Relaxed structures: YbReMnSb2

Hydrostatic pressure was applied to YbReMnSb2. The atoms and the lattice relaxed at each pressure.

YbReMnSb2 (P3m1), at 1 GPa, spin-polarized, relaxed in PBE (VASP):
{"group": "P3m1", "cell": {"a": 3.953, "c": 8.41}, "sites": [["Mn", "1a", 0, 0, 0.4262], ["Re", "1c", "2/3", "1/3", 0.5701], ["Sb", "1a", 0, 0, 0.7488], ["Sb", "1c", "2/3", "1/3", 0.2553], ["Yb", "1b", "1/3", "2/3", 0.9995]]}

YbReMnSb2 (P3m1), at 2 GPa, spin-polarized, relaxed in PBE (VASP):
{"group": "P3m1", "cell": {"a": 3.933, "c": 8.387}, "sites": [["Mn", "1a", 0, 0, 0.4261], ["Re", "1c", "2/3", "1/3", 0.57], ["Sb", "1a", 0, 0, 0.7499], ["Sb", "1c", "2/3", "1/3", 0.2544], ["Yb", "1b", "1/3", "2/3", 0.9996]]}

YbReMnSb2 (P3m1), at 4 GPa, spin-polarized, relaxed in PBE (VASP):
{"group": "P3m1", "cell": {"a": 3.899, "c": 8.336}, "sites": [["Mn", "1a", 0, 0, 0.4257], ["Re", "1c", "2/3", "1/3", 0.5699], ["Sb", "1a", 0, 0, 0.7516], ["Sb", "1c", "2/3", "1/3", 0.253], ["Yb", "1b", "1/3", "2/3", 0.9998]]}
